Orthorhombic Lu2Co3NiSi4 from first principles

This crystal was derived from YbNi2Si2 (I4/mmm) by replacing 75% of the Ni by Co in an ordered pattern, then replacing Yb by Lu, then rearranging the Co and Ni atoms into a pattern of space group I212121.

Method
Structure relaxed by r2SCAN in our DFT code. Also run on that structure: the hybrid HSE06 (our DFT code). Relaxed separately: PBEsol (our DFT code) and the machine-learned potential PET-OMat-S.

Computing times, on virtual CPUs of a shared AMD EPYC server
Method | k-points | One run
r2SCAN (our DFT code) | 6×6×6 | 3.2 min on 2 CPUs
r2SCAN (VASP) | 6×6×6 | not given
PBEsol (our DFT code) | 6×6×6 | 3.8 min on 1 CPU
r2SCAN+rVV10 (our DFT code) | 6×6×6 | 1.9 min on 2 CPUs
HSE06 (our DFT code) | 6×6×6 | 2.6 min on 16 CPUs
HISS (our DFT code) | 6×6×6 | 3.1 min on 16 CPUs
PET-OMat-S | n/a | under 1 s on 1 CPU
One run is the wall time to compute the 20-atom cell from scratch, at fixed geometry with those k-points, plus any analysis of its bands, orbitals and charges, which differs between methods.

The properties listed below are for a state with no moment on Co or Ni. HSE06 tends to make a metal's bands too wide and its moments too large, so a GGA is often nearer to measurement. The density of states is a broadened average over interpolated bands, and can be 20% or more from the value at the Fermi level itself. The k-mesh alone can make changes of about 3% in the density of states, so its trend here is hardly resolved.

Properties
Formation energy (eV/atom): r2SCAN gives −0.773, PBEsol gives −0.872, PET-OMat-S gives −0.812
Volume per atom (Å³): r2SCAN gives 13.97, PBEsol gives 13.80, PET-OMat-S gives 14.28
Bulk modulus (GPa): PET-OMat-S gives 146
Density of states within 0.4 eV of E_F (states/eV per atom): r2SCAN gives 0.58, HSE06 gives 0.36, PBEsol gives 0.64

It has no band gap in r2SCAN. It has none in HSE06 or HISS either.

Stability
At 0 K, PET-OMat-S finds no imaginary vibration in a supercell of 40 atoms. In r2SCAN another ordering, of space group Ibam, lies 8 meV/atom lower.

Structure
The crystal is orthorhombic, I212121 (No. 24), with a = 5.397 Å, b = 9.629 Å, c = 10.750 Å. Its sites are Si 8d (0.246, 0.125, 0.2507), 4b (1/4, 0.627, 0), 4b (1/4, 0.377, 0); Co 4c (0, 1/4, 0.6263), 4c (0, 1/4, 0.1237), 4c (0, 1/4, 0.3748); Ni 4c (0, 1/4, 0.8751); Lu 4a (0.750, 0, 1/4), 4b (1/4, 0.998, 0).